Relaxed structures: HfRhGe

Biaxial strain was applied to HfRhGe in the (0001) plane. Positive strain is tensile. Indices refer to the conventional cell of the ordered crystal (P-62m). The atoms and the rest of the lattice relaxed, so that the only stress is the imposed one.

HfRhGe (P-62m), -1% biaxial strain in the (0001) plane, relaxed in r2SCAN (VASP):
{"group": "P-62m", "cell": {"a": 6.503, "c": 3.957}, "sites": [["Ge", "1b", 0, 0, 0.5], ["Ge", "2c", "1/3", "2/3", 0], ["Hf", "3g", 0, 0.5722, 0.5], ["Rh", "3f", 0, 0.2476, 0]]}

HfRhGe (P-62m), -1% biaxial strain in the (0001) plane, relaxed in PBEsol (VASP):
{"group": "P-62m", "cell": {"a": 6.471, "c": 3.935}, "sites": [["Ge", "1b", 0, 0, 0.5], ["Ge", "2c", "1/3", "2/3", 0], ["Hf", "3g", 0, 0.5734, 0.5], ["Rh", "3f", 0, 0.2465, 0]]}

HfRhGe (P-62m), -2% biaxial strain in the (0001) plane, relaxed in r2SCAN (VASP):
{"group": "P-62m", "cell": {"a": 6.438, "c": 3.998}, "sites": [["Ge", "1b", 0, 0, 0.5], ["Ge", "2c", "1/3", "2/3", 0], ["Hf", "3g", 0, 0.5703, 0.5], ["Rh", "3f", 0, 0.2471, 0]]}

HfRhGe (P-62m), -2% biaxial strain in the (0001) plane, relaxed in PBEsol (VASP):
{"group": "P-62m", "cell": {"a": 6.406, "c": 3.977}, "sites": [["Ge", "1b", 0, 0, 0.5], ["Ge", "2c", "1/3", "2/3", 0], ["Hf", "3g", 0, 0.5714, 0.5], ["Rh", "3f", 0, 0.246, 0]]}

HfRhGe (P-62m), -3% biaxial strain in the (0001) plane, relaxed in r2SCAN (VASP):
{"group": "P-62m", "cell": {"a": 6.372, "c": 4.038}, "sites": [["Ge", "1b", 0, 0, 0.5], ["Ge", "2c", "1/3", "2/3", 0], ["Hf", "3g", 0, 0.5682, 0.5], ["Rh", "3f", 0, 0.2466, 0]]}

HfRhGe (P-62m), -3% biaxial strain in the (0001) plane, relaxed in PBEsol (VASP):
{"group": "P-62m", "cell": {"a": 6.34, "c": 4.018}, "sites": [["Ge", "1b", 0, 0, 0.5], ["Ge", "2c", "1/3", "2/3", 0], ["Hf", "3g", 0, 0.5693, 0.5], ["Rh", "3f", 0, 0.2455, 0]]}

HfRhGe (P-62m), -3% biaxial strain in the (0001) plane, other dimensions held, relaxed in r2SCAN (VASP):
{"group": "P-62m", "cell": {"a": 6.372, "c": 3.913}, "sites": [["Ge", "1b", 0, 0, 0.5], ["Ge", "2c", "1/3", "2/3", 0], ["Hf", "3g", 0, 0.5721, 0.5], ["Rh", "3f", 0, 0.2469, 0]]}

HfRhGe (P-62m), -3% biaxial strain in the (0001) plane, other dimensions held, relaxed in PBEsol (VASP):
{"group": "P-62m", "cell": {"a": 6.34, "c": 3.891}, "sites": [["Ge", "1b", 0, 0, 0.5], ["Ge", "2c", "1/3", "2/3", 0], ["Hf", "3g", 0, 0.5732, 0.5], ["Rh", "3f", 0, 0.246, 0]]}
